Relaxed structures: MnPt4Pd3

In MnPt4Pd3, one Pd atom in 12 (next to 4 Mn and 8 Pt) was replaced by Fe or Cu. All runs used one cell of 32 atoms, in which the atoms and the lattice relaxed.

MnPt4Pd3 (C2/m), spin-polarized, relaxed in PBEsol:
{"group": "C2/m", "cell": {"a": 5.485, "b": 5.483, "c": 8.218, "beta": 109.47}, "sites": [["Mn", "2a", 0, 0, 0], ["Pd", "2b", 0, 0.5, 0], ["Pd", "4i", 0.2479, 0.5, 0.4959], ["Pt", "8j", 0.1281, 0.25, 0.7561]]}

MnPt4Pd3 (C2/m), spin-polarized, relaxed in r2SCAN (doubtful):
{"group": "C2/m", "cell": {"a": 5.511, "b": 5.512, "c": 8.369, "beta": 109.19}, "sites": [["Mn", "2a", 0, 0, 0], ["Pd", "2b", 0, 0.5, 0], ["Pd", "4i", 0.2472, 0.5, 0.4945], ["Pt", "8j", 0.1272, 0.25, 0.7544]]}

Fe substituting for Pd (next to 4 Mn and 8 Pt) in MnPt4Pd3 (C2/m), 1 in 12, spin-polarized, relaxed in PBEsol:
{"group": "C2/m", "cell": {"a": 10.973, "b": 10.973, "c": 8.172, "beta": 109.56}, "sites": [["Fe", "2a", 0, 0, 0], ["Mn", "4g", 0, 0.2531, 0], ["Mn", "4i", 0.2469, 0.5, 0.9994], ["Pd", "2b", 0, 0.5, 0], ["Pd", "4e", 0.25, 0.25, 0], ["Pd", "4i", 0.1228, 0, 0.4958], ["Pd", "4i", 0.1254, 0.5, 0.4972], ["Pd", "8j", 0.1255, 0.2489, 0.5021], ["Pt", "8j", 0.0641, 0.1231, 0.7633], ["Pt", "8j", 0.0642, 0.3743, 0.7545], ["Pt", "8j", 0.1826, 0.1234, 0.2376], ["Pt", "8j", 0.1872, 0.3746, 0.2449]]}

Fe substituting for Pd (next to 4 Mn and 8 Pt) in MnPt4Pd3 (C2/m), 1 in 12, spin-polarized, relaxed in r2SCAN:
{"group": "C2/m", "cell": {"a": 11.065, "b": 11.067, "c": 8.283, "beta": 109.45}, "sites": [["Fe", "2b", 0, 0.5, 0], ["Mn", "4g", 0, 0.2439, 0], ["Mn", "4i", 0.2438, 0, 0.9993], ["Pd", "2a", 0, 0, 0], ["Pd", "4e", 0.25, 0.25, 0], ["Pd", "4i", 0.1219, 0.5, 0.4938], ["Pd", "4i", 0.1257, 0, 0.4966], ["Pd", "8j", 0.1258, 0.2516, 0.5033], ["Pt", "8j", 0.0634, 0.126, 0.7515], ["Pt", "8j", 0.0641, 0.3771, 0.7639], ["Pt", "8j", 0.1824, 0.3767, 0.2376], ["Pt", "8j", 0.188, 0.1254, 0.2472]]}

Cu substituting for Pd (next to 4 Mn and 8 Pt) in MnPt4Pd3 (C2/m), 1 in 12, spin-polarized, relaxed in PBEsol:
{"group": "C2/m", "cell": {"a": 10.956, "b": 10.954, "c": 8.183, "beta": 109.53}, "sites": [["Cu", "2a", 0, 0, 0], ["Mn", "4g", 0, 0.249, 0], ["Mn", "4i", 0.2489, 0, 0], ["Pd", "2b", 0, 0.5, 0], ["Pd", "4e", 0.25, 0.25, 0], ["Pd", "4i", 0.1236, 0, 0.4967], ["Pd", "4i", 0.1247, 0.5, 0.4968], ["Pd", "8j", 0.1256, 0.2495, 0.5022], ["Pt", "8j", 0.0636, 0.1234, 0.7604], ["Pt", "8j", 0.0645, 0.3745, 0.7559], ["Pt", "8j", 0.1834, 0.1235, 0.24], ["Pt", "8j", 0.1866, 0.3746, 0.2438]]}

Cu substituting for Pd (next to 4 Mn and 8 Pt) in MnPt4Pd3 (C2/m), 1 in 12, spin-polarized, relaxed in r2SCAN (doubtful):
{"group": "C2/m", "cell": {"a": 11.026, "b": 11.026, "c": 8.311, "beta": 109.33}, "sites": [["Cu", "2b", 0, 0.5, 0], ["Mn", "4g", 0, 0.2506, 0], ["Mn", "4i", 0.2494, 0.5, 0.0002], ["Pd", "2a", 0, 0, 0], ["Pd", "4e", 0.25, 0.25, 0], ["Pd", "4i", 0.1231, 0.5, 0.4948], ["Pd", "4i", 0.1243, 0, 0.495], ["Pd", "8j", 0.1261, 0.2506, 0.5045], ["Pt", "8j", 0.0631, 0.3767, 0.7589], ["Pt", "8j", 0.0639, 0.1255, 0.7538], ["Pt", "8j", 0.1838, 0.3765, 0.2419], ["Pt", "8j", 0.1869, 0.1254, 0.2455]]}
